Relaxed structures: RuNbO4

Biaxial strain was applied to RuNbO4 in the (001) plane. Positive strain is tensile. Indices refer to the conventional cell of the ordered crystal (Cmmm). On the tetragonal axes of the simpler crystal in which Nb and Ru aren't told apart, (001) is of the type {001}. The atoms and the rest of the lattice relaxed, so that the only stress is the imposed one.

RuNbO4 (Cmmm), -2.4% biaxial strain in the (001) plane, spin-polarized, relaxed in PBE (VASP):
{"group": "Cmmm", "cell": {"a": 6.537, "b": 6.573, "c": 3.144}, "sites": [["Nb", "2a", 0, 0, 0], ["O", "4g", 0.1937, 0.5, 0], ["O", "4j", 0, 0.1932, 0.5], ["Ru", "2c", 0, 0.5, 0.5]]}

RuNbO4 (Cmmm), -1.2% biaxial strain in the (001) plane, spin-polarized, relaxed in PBE (VASP):
{"group": "Cmmm", "cell": {"a": 6.617, "b": 6.654, "c": 3.097}, "sites": [["Nb", "2a", 0, 0, 0], ["O", "4g", 0.1973, 0.5, 0], ["O", "4j", 0, 0.1946, 0.5], ["Ru", "2c", 0, 0.5, 0.5]]}

RuNbO4 (Cmmm), +1.2% biaxial strain in the (001) plane, spin-polarized, relaxed in PBE (VASP):
{"group": "Cmmm", "cell": {"a": 6.778, "b": 6.815, "c": 3.016}, "sites": [["Nb", "2a", 0, 0, 0], ["O", "4g", 0.2019, 0.5, 0], ["O", "4j", 0, 0.1971, 0.5], ["Ru", "2c", 0, 0.5, 0.5]]}

RuNbO4 (Cmmm), +2.4% biaxial strain in the (001) plane, spin-polarized, relaxed in PBE (VASP):
{"group": "Cmmm", "cell": {"a": 6.858, "b": 6.896, "c": 2.987}, "sites": [["Nb", "2a", 0, 0, 0], ["O", "4g", 0.203, 0.5, 0], ["O", "4j", 0, 0.1977, 0.5], ["Ru", "2c", 0, 0.5, 0.5]]}

RuNbO4 (Cmmm), +2.4% biaxial strain in the (001) plane, other dimensions held, spin-polarized, relaxed in PBE (VASP):
{"group": "Cmmm", "cell": {"a": 6.858, "b": 6.896, "c": 3.048}, "sites": [["Nb", "2a", 0, 0, 0], ["O", "4g", 0.2017, 0.5, 0], ["O", "4j", 0, 0.1948, 0.5], ["Ru", "2c", 0, 0.5, 0.5]]}
